Relaxed structures: NbTe2Br2

Biaxial strain was applied to NbTe2Br2 in the (001) plane. Positive strain is tensile. The atoms and the rest of the lattice relaxed, so that the only stress is the imposed one.

NbTe2Br2 (P-1), +1.5% biaxial strain in the (001) plane, relaxed in r2SCAN+D3(BJ):
{"group": "P-1", "cell": {"a": 6.899, "b": 7.139, "c": 7.732, "alpha": 66.78, "beta": 69.92, "gamma": 61.11}, "sites": [["Br", "2i", 0.1521, 0.9931, 0.7866], ["Br", "2i", 0.4265, 0.8579, 0.2154], ["Nb", "2i", 0.1253, 0.2479, 0.9998], ["Te", "2i", 0.0993, 0.6099, 0.6622], ["Te", "2i", 0.2751, 0.4522, 0.146]]}

NbTe2Br2 (P-1), +1.5% biaxial strain in the (001) plane, relaxed in rVV10:
{"group": "P-1", "cell": {"a": 6.98, "b": 7.232, "c": 7.692, "alpha": 93.76, "beta": 110.3, "gamma": 118.85}, "sites": [["Br", "2i", 0.1476, 0.9926, 0.2178], ["Br", "2i", 0.2823, 0.8557, 0.7792], ["Nb", "2i", 0.3728, 0.2478, 0.0002], ["Te", "2i", 0.2741, 0.55, 0.151], ["Te", "2i", 0.2837, 0.3874, 0.6547]]}

NbTe2Br2 (P-1), +3% biaxial strain in the (001) plane, relaxed in r2SCAN+D3(BJ):
{"group": "P-1", "cell": {"a": 7.0, "b": 7.244, "c": 7.682, "alpha": 66.37, "beta": 69.55, "gamma": 61.11}, "sites": [["Br", "2i", 0.1519, 0.9931, 0.7857], ["Br", "2i", 0.4271, 0.8583, 0.217], ["Nb", "2i", 0.1251, 0.2478, 0.9998], ["Te", "2i", 0.0998, 0.6095, 0.6609], ["Te", "2i", 0.2706, 0.4525, 0.1447]]}

NbTe2Br2 (P-1), +3% biaxial strain in the (001) plane, relaxed in rVV10:
{"group": "P-1", "cell": {"a": 7.083, "b": 7.339, "c": 7.633, "alpha": 93.75, "beta": 110.76, "gamma": 118.85}, "sites": [["Br", "2i", 0.1476, 0.9923, 0.2189], ["Br", "2i", 0.2836, 0.8562, 0.7772], ["Nb", "2i", 0.3724, 0.2476, 0.0002], ["Te", "2i", 0.278, 0.5494, 0.1491], ["Te", "2i", 0.2835, 0.3877, 0.6527]]}

NbTe2Br2 (P-1), +4.5% biaxial strain in the (001) plane, relaxed in r2SCAN+D3(BJ):
{"group": "P-1", "cell": {"a": 7.102, "b": 7.35, "c": 7.631, "alpha": 65.93, "beta": 69.11, "gamma": 61.11}, "sites": [["Br", "2i", 0.1519, 0.9932, 0.7844], ["Br", "2i", 0.4278, 0.8588, 0.2189], ["Nb", "2i", 0.1249, 0.2479, 0.9998], ["Te", "2i", 0.1006, 0.6092, 0.6592], ["Te", "2i", 0.2662, 0.453, 0.1434]]}

NbTe2Br2 (P-1), +4.5% biaxial strain in the (001) plane, relaxed in rVV10:
{"group": "P-1", "cell": {"a": 7.186, "b": 7.446, "c": 7.579, "alpha": 93.7, "beta": 111.32, "gamma": 118.85}, "sites": [["Br", "2i", 0.1479, 0.9921, 0.2202], ["Br", "2i", 0.2851, 0.8568, 0.7747], ["Nb", "2i", 0.372, 0.2476, 0.0002], ["Te", "2i", 0.2817, 0.549, 0.1467], ["Te", "2i", 0.283, 0.388, 0.6503]]}

NbTe2Br2 (P-1), +4.5% biaxial strain in the (001) plane, other dimensions held, relaxed in r2SCAN+D3(BJ):
{"group": "P-1", "cell": {"a": 7.103, "b": 7.35, "c": 7.847, "alpha": 66.26, "beta": 69.49, "gamma": 61.11}, "sites": [["Br", "2i", 0.148, 0.9945, 0.7895], ["Br", "2i", 0.4284, 0.8593, 0.2124], ["Nb", "2i", 0.1252, 0.2479, 0.9999], ["Te", "2i", 0.0977, 0.6083, 0.6683], ["Te", "2i", 0.2669, 0.4542, 0.1386]]}

NbTe2Br2 (P-1), +4.5% biaxial strain in the (001) plane, other dimensions held, relaxed in rVV10:
{"group": "P-1", "cell": {"a": 7.186, "b": 7.446, "c": 7.821, "alpha": 93.94, "beta": 110.62, "gamma": 118.84}, "sites": [["Br", "2i", 0.144, 0.9942, 0.2144], ["Br", "2i", 0.2859, 0.8566, 0.7825], ["Nb", "2i", 0.3727, 0.2477, 0.0002], ["Te", "2i", 0.2793, 0.5476, 0.1418], ["Te", "2i", 0.2883, 0.3885, 0.6611]]}
